La3YSb3Bi (Immm)

This crystal was modelled from La4Sb3Bi (I4/mmm) by replacing 25% of the La by Y in an ordered pattern.

How was it computed?
We optimised the atoms and lattice with plane-wave r2SCAN in VASP, keeping the symmetry. For comparison we relaxed it with PBEsol (VASP) and the machine-learned potential MACE-MPA-0.

Computing times, on virtual CPUs of a shared Intel Xeon server
Method | k-points | One run
r2SCAN (VASP) | 8×8×8 | 3.8 min on 16 CPUs
PBEsol (VASP) | 8×8×8 | 3.4 min on 6 CPUs
HSE06 (VASP) | 6×6×6 | 47 min on 16 CPUs
MACE-MPA-0 | n/a | under 1 s on 1 CPU
One run is the wall time to compute the 8-atom cell from scratch, at fixed geometry with those k-points, plus any analysis of its bands, orbitals and charges, which differs between methods. HSE06 (VASP) takes its exact exchange from every second k-point along each axis.

The density of states is a broadened average over interpolated bands, and can be 20% or more from the value at the Fermi level itself. The k-mesh alone can make changes of about 3% in the density of states, so its trend here is hardly resolved. A review of the runs doubts the density of states, as the average over energy may be far from the value at the Fermi level itself, and can even change the other way.

Where are the atoms?
The crystal is orthorhombic (Immm). Its primitive cell in POSCAR format:
La3YSb3Bi
1.0
-3.2552 3.2527 6.4977
3.2552 -3.2527 6.4977
3.2552 3.2527 -6.4977
Sb Y La Bi
3 1 3 1
Direct
0.5 0.5 0
0.7444 0.2444 0.5
0.2556 0.7556 0.5
0.5 0 0.5
0 0.5 0.5
0.2521 0.2521 0
0.7479 0.7479 0
0 0 0

What does the calculation predict?
Formation energy (eV/atom): r2SCAN gives −1.431, PBEsol gives −1.171, MACE-MPA-0 gives −1.184
Volume per atom (Å³): r2SCAN gives 34.40, PBEsol gives 32.78, MACE-MPA-0 gives 34.45
Bulk modulus (GPa): MACE-MPA-0 gives 49
Density of states within 0.4 eV of E_F (states/eV per atom): r2SCAN gives 0.12, PBEsol gives 0.20

It has no band gap in r2SCAN. It has none in HSE06 either.

What is known of its stability?
At 0 K, MACE-MPA-0 finds no imaginary vibration in a supercell of 64 atoms. Its r2SCAN energy of mixing from La4Sb3Bi and Y4Sb3Bi in the I4/mmm structure is +19 meV/atom.